Relaxed structures: K3AuC4N4

In K3AuC4N4, every K atom was replaced by Na, Rb or Cs. Each began in the structure of K3AuC4N4, and the atoms and the lattice relaxed within its symmetry.

K3AuC4N4 (R3c), relaxed in PBEsol (our DFT code):
{"group": "R3c", "cell": {"a": 9.916, "c": 16.909}, "sites": [["Au", "6a", 0, 0, 0.0566], ["C", "6a", 0, 0, 0.1807], ["C", "18b", 0.0251, 0.2106, 0.5197], ["K", "18b", 0.0488, 0.2788, 0.3334], ["N", "6a", 0, 0, 0.2503], ["N", "18b", 0.0449, 0.3348, 0.5039]]}

K3AuC4N4 (R3c), relaxed in vdW-DF3-opt2 (Quantum ESPRESSO):
{"group": "R3c", "cell": {"a": 9.737, "c": 16.936}, "sites": [["Au", "6a", 0, 0, 0.0535], ["C", "6a", 0, 0, 0.1804], ["C", "18b", 0.0088, 0.2106, 0.5177], ["K", "18b", 0.0359, 0.2827, 0.3361], ["N", "6a", 0, 0, 0.2501], ["N", "18b", 0.0292, 0.3386, 0.5044]]}

K3AuC4N4 (R3c), relaxed in r2SCAN+SOC (our DFT code):
{"group": "R3c", "cell": {"a": 9.891, "c": 17.036}, "sites": [["Au", "6a", 0, 0, 0.0543], ["C", "6a", 0, 0, 0.1795], ["C", "18b", 0.0192, 0.2105, 0.5191], ["K", "18b", 0.0445, 0.282, 0.3349], ["N", "6a", 0, 0, 0.2482], ["N", "18b", 0.0389, 0.3348, 0.5049]]}

K3AuC4N4 (R3c), relaxed in r2SCAN0 (our DFT code):
{"group": "R3c", "cell": {"a": 9.912, "c": 17.031}, "sites": [["Au", "6a", 0, 0, 0.055], ["C", "6a", 0, 0, 0.1813], ["C", "18b", 0.021, 0.2124, 0.519], ["K", "18b", 0.0457, 0.2813, 0.3344], ["N", "6a", 0, 0, 0.2494], ["N", "18b", 0.04, 0.3349, 0.5042]]}

K3AuC4N4 (R3c), relaxed in vdW-DF-cx (SIESTA):
{"group": "R3c", "cell": {"a": 9.731, "c": 17.025}, "sites": [["Au", "6a", 0, 0, 0.0544], ["C", "6a", 0, 0, 0.1798], ["C", "18b", 0.0067, 0.2084, 0.5175], ["K", "18b", 0.0354, 0.286, 0.3366], ["N", "6a", 0, 0, 0.2505], ["N", "18b", 0.0278, 0.339, 0.5038]]}

Na3AuC4N4 (R3c), unstable to distortion according to a learned potential, relaxed in PBEsol (our DFT code):
{"group": "R3c", "cell": {"a": 9.409, "c": 15.186}, "sites": [["Au", "6a", 0, 0, 0.0441], ["C", "6a", 0, 0, 0.1826], ["C", "18b", 0.0222, 0.2244, 0.515], ["N", "6a", 0, 0, 0.2599], ["N", "18b", 0.0374, 0.3562, 0.5098], ["Na", "18b", 0.0323, 0.2463, 0.3325]]}

Na3AuC4N4 (R3c), unstable to distortion according to a learned potential, relaxed in r2SCAN+SOC (our DFT code):
{"group": "R3c", "cell": {"a": 9.416, "c": 15.131}, "sites": [["Au", "6a", 0, 0, 0.0422], ["C", "6a", 0, 0, 0.1836], ["C", "18b", 0.0204, 0.2251, 0.5148], ["N", "6a", 0, 0, 0.2607], ["N", "18b", 0.0358, 0.3562, 0.5101], ["Na", "18b", 0.0303, 0.2461, 0.3325]]}

Na3AuC4N4 (R3c), unstable to distortion according to a learned potential, relaxed in r2SCAN0 (our DFT code):
{"group": "R3c", "cell": {"a": 9.431, "c": 15.127}, "sites": [["Au", "6a", 0, 0, 0.0414], ["C", "6a", 0, 0, 0.1852], ["C", "18b", 0.021, 0.2269, 0.5147], ["N", "6a", 0, 0, 0.2617], ["N", "18b", 0.0363, 0.3566, 0.51], ["Na", "18b", 0.0313, 0.2457, 0.3321]]}

Na3AuC4N4 (R3c), unstable to distortion according to a learned potential, relaxed in HSE06 (our DFT code):
{"group": "R3c", "cell": {"a": 9.56, "c": 15.33}, "sites": [["Au", "6a", 0, 0, 0.0434], ["C", "6a", 0, 0, 0.1846], ["C", "18b", 0.0252, 0.2263, 0.5152], ["N", "6a", 0, 0, 0.2604], ["N", "18b", 0.0409, 0.355, 0.5099], ["Na", "18b", 0.0366, 0.2451, 0.3316]]}

Rb3AuC4N4 (R3c), relaxed in PBEsol (our DFT code):
{"group": "R3c", "cell": {"a": 10.145, "c": 17.85}, "sites": [["Au", "6a", 0, 0, 0.0604], ["C", "6a", 0, 0, 0.1777], ["C", "18b", 0.0245, 0.2042, 0.5217], ["N", "6a", 0, 0, 0.2437], ["N", "18b", 0.0092, 0.3876, 0.1693], ["Rb", "18b", 0.0433, 0.432, 0.0013]]}

Rb3AuC4N4 (R3c), relaxed in r2SCAN+SOC (our DFT code):
{"group": "R3c", "cell": {"a": 10.079, "c": 18.16}, "sites": [["Au", "6a", 0, 0, 0.0577], ["C", "6a", 0, 0, 0.1746], ["C", "18b", 0.0138, 0.2032, 0.5207], ["N", "6a", 0, 0, 0.2391], ["N", "18b", 0.0096, 0.3759, 0.1708], ["Rb", "18b", 0.036, 0.4175, 0.0042]]}

Rb3AuC4N4 (R3c), relaxed in r2SCAN0 (our DFT code):
{"group": "R3c", "cell": {"a": 10.094, "c": 18.143}, "sites": [["Au", "6a", 0, 0, 0.0589], ["C", "6a", 0, 0, 0.1767], ["C", "18b", 0.0156, 0.2051, 0.5206], ["N", "6a", 0, 0, 0.2407], ["N", "18b", 0.0095, 0.3774, 0.17], ["Rb", "18b", 0.037, 0.4199, 0.0035]]}

Cs3AuC4N4 (R3c), relaxed in PBEsol (our DFT code):
{"group": "R3c", "cell": {"a": 10.396, "c": 19.059}, "sites": [["Au", "6a", 0, 0, 0.0617], ["C", "6a", 0, 0, 0.1716], ["C", "18b", 0.017, 0.1957, 0.5235], ["Cs", "18b", 0.0322, 0.4226, 0.0042], ["N", "6a", 0, 0, 0.2335], ["N", "18b", 0.0227, 0.3919, 0.1695]]}

Cs3AuC4N4 (R3c), relaxed in vdW-DF3-opt2 (Quantum ESPRESSO):
{"group": "R3c", "cell": {"a": 10.273, "c": 19.102}, "sites": [["Au", "6a", 0, 0, 0.0607], ["C", "6a", 0, 0, 0.1721], ["C", "18b", 0.1409, 0.4728, 0.1885], ["Cs", "18b", 0.0352, 0.4121, 0.0056], ["N", "6a", 0, 0, 0.2341], ["N", "18b", 0.0158, 0.3097, 0.5031]]}

Cs3AuC4N4 (R3c), relaxed in r2SCAN+SOC (our DFT code):
{"group": "R3c", "cell": {"a": 10.418, "c": 19.381}, "sites": [["Au", "6a", 0, 0, 0.0598], ["C", "6a", 0, 0, 0.1688], ["C", "18b", 0.0072, 0.1931, 0.5226], ["Cs", "18b", 0.0288, 0.4122, 0.0063], ["N", "6a", 0, 0, 0.2293], ["N", "18b", 0.0229, 0.3072, 0.5046]]}

Cs3AuC4N4 (R3c), relaxed in r2SCAN0 (our DFT code):
{"group": "R3c", "cell": {"a": 10.42, "c": 19.376}, "sites": [["Au", "6a", 0, 0, 0.0608], ["C", "6a", 0, 0, 0.1707], ["C", "18b", 0.0084, 0.195, 0.5225], ["Cs", "18b", 0.0292, 0.4135, 0.0058], ["N", "6a", 0, 0, 0.2306], ["N", "18b", 0.0241, 0.3077, 0.5039]]}

Cs3AuC4N4 (R3c), relaxed in HSE06 (our DFT code):
{"group": "R3c", "cell": {"a": 10.755, "c": 19.144}, "sites": [["Au", "6a", 0, 0, 0.0625], ["C", "6a", 0, 0, 0.174], ["C", "18b", 0.0312, 0.1991, 0.5239], ["Cs", "18b", 0.0377, 0.4393, 0.0016], ["N", "6a", 0, 0, 0.235], ["N", "18b", 0.023, 0.4091, 0.1703]]}

Cs3AuC4N4 (R3c), relaxed in vdW-DF-cx (SIESTA):
{"group": "R3c", "cell": {"a": 10.145, "c": 19.011}, "sites": [["Au", "6a", 0, 0, 0.0625], ["C", "6a", 0, 0, 0.1731], ["C", "18b", 0.1433, 0.4702, 0.1884], ["Cs", "18b", 0.0352, 0.4069, 0.0056], ["N", "6a", 0, 0, 0.2366], ["N", "18b", 0.0068, 0.3086, 0.5014]]}

Rb3AuC4N4 (R3c), held on the lattice of K3AuC4N4, relaxed in r2SCAN (our DFT code):
{"group": "R3c", "cell": {"a": 9.893, "c": 17.061}, "sites": [["Au", "6a", 0, 0, 0.0532], ["C", "6a", 0, 0, 0.1782], ["C", "18b", 0.0031, 0.2025, 0.518], ["N", "6a", 0, 0, 0.2467], ["N", "18b", 0.007, 0.3613, 0.1717], ["Rb", "18b", 0.0363, 0.2858, 0.3372]]}

Rb3AuC4N4 (R3c), held on the lattice of K3AuC4N4, relaxed in PBEsol (our DFT code):
{"group": "R3c", "cell": {"a": 9.919, "c": 16.906}, "sites": [["Au", "6a", 0, 0, 0.0546], ["C", "6a", 0, 0, 0.1785], ["C", "18b", 0.0114, 0.2037, 0.5188], ["N", "6a", 0, 0, 0.2481], ["N", "18b", 0.0059, 0.3681, 0.1711], ["Rb", "18b", 0.0412, 0.284, 0.3358]]}

Rb3AuC4N4 (R3c), held on the lattice of K3AuC4N4, relaxed in r2SCAN+SOC (our DFT code):
{"group": "R3c", "cell": {"a": 9.885, "c": 17.042}, "sites": [["Au", "6a", 0, 0, 0.0532], ["C", "6a", 0, 0, 0.1777], ["C", "18b", 0.0037, 0.2021, 0.5182], ["N", "6a", 0, 0, 0.2463], ["N", "18b", 0.0075, 0.362, 0.1717], ["Rb", "18b", 0.0368, 0.2857, 0.3372]]}

Rb3AuC4N4 (R3c), held on the lattice of K3AuC4N4, relaxed in r2SCAN0 (our DFT code):
{"group": "R3c", "cell": {"a": 9.913, "c": 17.053}, "sites": [["Au", "6a", 0, 0, 0.0538], ["C", "6a", 0, 0, 0.1793], ["C", "18b", 0.0062, 0.2042, 0.5181], ["N", "6a", 0, 0, 0.2473], ["N", "18b", 0.0071, 0.3637, 0.1713], ["Rb", "18b", 0.0384, 0.286, 0.3367]]}

Rb3AuC4N4 (R3c), held on the lattice of K3AuC4N4, relaxed in HSE06 (our DFT code):
{"group": "R3c", "cell": {"a": 10.124, "c": 17.114}, "sites": [["Au", "6a", 0, 0, 0.0544], ["C", "6a", 0, 0, 0.1796], ["C", "18b", 0.0181, 0.2063, 0.519], ["N", "6a", 0, 0, 0.2476], ["N", "18b", 0.0067, 0.3761, 0.1716], ["Rb", "18b", 0.0468, 0.2838, 0.335]]}
